Relaxed structures: WMoS2Te2

One point defect at a time was put into WMoS2Te2: Te-on-Mo antisite; Mo-on-W antisite. The perfect cell has 24 atoms. Its lattice was held, and the atoms relaxed.

A neutral Te-on-Mo antisite in WMoS2Te2 (P-6m2), 24-atom cell, relaxed in PBE+D3(BJ) (VASP):
24
Lattice="6.6141 0 0 -3.307 5.728 0 0 0 12.9794" pbc="T T T"
S -0.002 1.907 1.509
S 3.305 1.884 1.499
S -1.654 4.781 1.52
S 1.65 4.781 1.52
Te 1.803 2.9 4.196
Te 4.804 2.902 4.196
Te 3.304 5.677 4.533
Te -0.003 5.696 4.842
Mo 3.303 2.179 6.487
Te -0.003 2.334 6.487
Mo -1.83 4.432 6.487
Mo 1.824 4.433 6.487
Te -0.003 5.696 8.131
Te 3.304 5.677 8.44
Te 1.803 2.9 8.777
Te 4.804 2.902 8.777
S -0.002 1.907 11.464
S 3.305 1.884 11.474
S -1.654 4.781 11.453
S 1.65 4.781 11.453
W 1.653 2.868 12.976
W 4.957 2.868 12.976
W -0.002 5.712 12.976
W 3.305 5.727 12.976

A neutral Mo-on-W antisite in WMoS2Te2 (P-6m2), 24-atom cell, relaxed in PBE+D3(BJ) (VASP):
{"group": "P-6m2", "cell": {"a": 6.614, "c": 12.979}, "sites": [["Mo", "1a", 0, 0, 0], ["Mo", "1f", "2/3", "1/3", 0.5], ["Mo", "3k", 0.1666, 0.3332, 0.5], ["S", "2i", "2/3", "1/3", 0.1171], ["S", "6n", 0.1671, 0.3342, 0.1174], ["Te", "2g", 0, 0, 0.3539], ["Te", "6n", 0, 0.5, 0.354], ["W", "3j", 0.0015, 0.5007, 0]]}
